Crystal record: BaLa2FeO5 (P4/mbm)

The starting structure is that of BaNd2PdO5 (P4/mbm), with Pd replaced by Fe, and Nd replaced by La.

Method
VASP relaxed the atoms and the lattice in PBE+U, with PBE PAW potentials (O, Fe_pv, Ba_sv_GW, La), a 520 eV cutoff, Gaussian smearing of 0.05 eV, U = 5.3 eV on Fe d and 3×3×4 k-points along the computed cell's own vectors. r2SCAN was run once at that geometry, with no U, from the same starting spins. The spins are collinear and spin–orbit coupling is left out, so no moment has an orbital part. An atom's moment is the part within a sphere round it, so the atoms' moments needn't add up to the cell's. In a test, such moments on V to Ni lay typically 0.2 to 0.4 μB from measured ordered moments. In a test, a search of spin orders like the one below ended with antiparallel spins for three in four known antiferromagnets, and with parallel ones for seven in eight ferromagnets.

Computing times, on virtual CPUs of a shared Intel Xeon server
Method | k-points | Work | Runs | Total CPU time
PBE+U (VASP) | 3×3×4 | 1 cell of 18 atoms, relaxed | 4 | 60 min
r2SCAN (VASP) | 3×3×4 | 1 cell of 18 atoms, fixed geometry | 1 | 32 min
A total includes any relaxation, mostly from another method's geometry, and further runs for band edges, spin states, other properties or references, whose cells and meshes can differ.

The PBE+U formation energy is against the pure elements, each relaxed by the same method but with no U on Fe. It includes the fitted corrections of Wang et al. (2021) that the Materials Project uses: −0.687 eV for each O and −2.256 eV for each Fe. In a test on known compounds, such values lay typically 0.05 eV per atom from measured enthalpies, and over 0.18 in one case of ten. It doesn't show whether the crystal is stable against other compounds.

Structure
The crystal is tetragonal, P4/mbm (No. 127), with a = 6.908 Å, c = 6.003 Å. These and the sites are of the conventional cell, and the computed one has 18 atoms.

Element | Site | Position | Spin moment in PBE+U (μB) | Spin moment in r2SCAN (μB)
O | 2b | 0, 0, 1/2 | 0.00 | 0.01
O | 8k | 0.3586, 0.1414, 0.2413 | 0.05 | 0.09
Fe | 2d | 0, 1/2, 0 | 3.69 | 3.57
Ba | 2a | 0, 0, 0 | 0.00 | −0.01
La | 4h | 0.1755, 0.3245, 1/2 | 0.02 | 0.02

Results
Net spin moment of the 18-atom cell: PBE+U gives 8.00 μB, r2SCAN gives 8.00 μB
Formation energy: PBE+U gives −3.122 eV/atom
Volume: PBE+U gives 15.91 Å³ per atom

In PBE+U the state given has parallel spins, and a gap at the computed k-points. Its spins started with sizes of 5 μB on Fe. The crystal was first relaxed from a start with parallel spins, and one other pattern of signs was then tried at that geometry. The first state is the one given. The other had antiparallel spins that cancel, and lay 2 meV per atom of Fe above it. So small a difference leaves the true order open. The relaxation kept the symmetry of the atoms and their starting spins. Any distortions of under 0.02 Å were then averaged out.